Relaxed structures: PbSnSeTe

One point defect at a time was put into PbSnSeTe: Se vacancy (next to 4 Pb and 2 Sn); Sn vacancy (next to 4 Se and 2 Te). The perfect cell has 32 atoms. Its lattice was held, and the atoms relaxed.

A neutral Se vacancy (next to 4 Pb and 2 Sn) in PbSnSeTe (Pmm2), 32-atom cell, relaxed in r2SCAN:
{"group": "Fmm2", "cell": {"a": 12.623, "b": 17.668, "c": 18.047}, "sites": [["Pb", "8c", 0, 0.0996, 0.3969], ["Pb", "8c", 0, 0.1263, 0.879], ["Pb", "8c", 0, 0.128, 0.1165], ["Pb", "8c", 0, 0.13, 0.6222], ["Se", "4a", 0, 0, 0.9993], ["Se", "8c", 0, 0.2497, 0.003], ["Se", "16e", 0.249, 0.1255, 0.1322], ["Sn", "8b", 0.25, 0.25, 0.2336], ["Sn", "8b", 0.25, 0.25, 0.4977], ["Sn", "8d", 0.2421, 0, 0.9923], ["Sn", "8d", 0.2497, 0, 0.7337], ["Te", "4a", 0, 0, 0.2544], ["Te", "4a", 0, 0, 0.7524], ["Te", "8c", 0, 0.2479, 0.7462], ["Te", "16e", 0.248, 0.1255, 0.3803]]}

A neutral Se vacancy (next to 4 Pb and 2 Sn) in PbSnSeTe (Pmm2), 32-atom cell, relaxed in PBEsol:
{"group": "Fmm2", "cell": {"a": 12.456, "b": 17.515, "c": 17.545}, "sites": [["Pb", "8c", 0, 0.1043, 0.4], ["Pb", "8c", 0, 0.1258, 0.8813], ["Pb", "8c", 0, 0.1268, 0.1192], ["Pb", "8c", 0, 0.1289, 0.6219], ["Se", "4a", 0, 0, 0.0002], ["Se", "8c", 0, 0.2494, 0.4998], ["Se", "16e", 0.2493, 0.1258, 0.1251], ["Sn", "8b", 0.25, 0.25, 0.0024], ["Sn", "8b", 0.25, 0.25, 0.2373], ["Sn", "8d", 0.2437, 0, 0.9979], ["Sn", "8d", 0.2498, 0, 0.7389], ["Te", "4a", 0, 0, 0.2527], ["Te", "4a", 0, 0, 0.7501], ["Te", "8c", 0, 0.2492, 0.2504], ["Te", "16e", 0.2473, 0.1251, 0.3743]]}

A neutral Sn vacancy (next to 4 Se and 2 Te) in PbSnSeTe (Pmm2), 32-atom cell, relaxed in r2SCAN:
{"group": "Fmm2", "cell": {"a": 12.623, "b": 17.668, "c": 18.047}, "sites": [["Pb", "16e", 0.2421, 0.1253, 0.3675], ["Pb", "16e", 0.2479, 0.121, 0.1351], ["Se", "8b", 0.25, 0.25, 0.2499], ["Se", "8c", 0, 0.1134, 0.8736], ["Se", "8c", 0, 0.1267, 0.3863], ["Se", "8d", 0.2298, 0, 0.7518], ["Sn", "4a", 0, 0, 0.478], ["Sn", "4a", 0, 0, 0.7635], ["Sn", "4a", 0, 0, 0.9804], ["Sn", "8c", 0, 0.2465, 0.5022], ["Sn", "8c", 0, 0.2465, 0.2419], ["Te", "8b", 0.25, 0.25, 0.4993], ["Te", "8c", 0, 0.1264, 0.1277], ["Te", "8c", 0, 0.1293, 0.6246], ["Te", "8d", 0.2496, 0, 0.9995]]}

A neutral Sn vacancy (next to 4 Se and 2 Te) in PbSnSeTe (Pmm2), 32-atom cell, relaxed in PBEsol:
{"group": "Fmm2", "cell": {"a": 12.456, "b": 17.515, "c": 17.545}, "sites": [["Pb", "16e", 0.2451, 0.1242, 0.3676], ["Pb", "16e", 0.2488, 0.1225, 0.1347], ["Se", "8b", 0.25, 0.25, 0.2504], ["Se", "8c", 0, 0.1214, 0.8757], ["Se", "8c", 0, 0.1332, 0.3804], ["Se", "8d", 0.2334, 0, 0.751], ["Sn", "4a", 0, 0, 0.486], ["Sn", "4a", 0, 0, 0.7563], ["Sn", "4a", 0, 0, 0.9901], ["Sn", "8c", 0, 0.246, 0.2517], ["Sn", "8c", 0, 0.2467, 0.9954], ["Te", "8b", 0.25, 0.25, 0.0001], ["Te", "8c", 0, 0.1246, 0.1263], ["Te", "8c", 0, 0.1249, 0.6215], ["Te", "8d", 0.2496, 0, 0.9998]]}
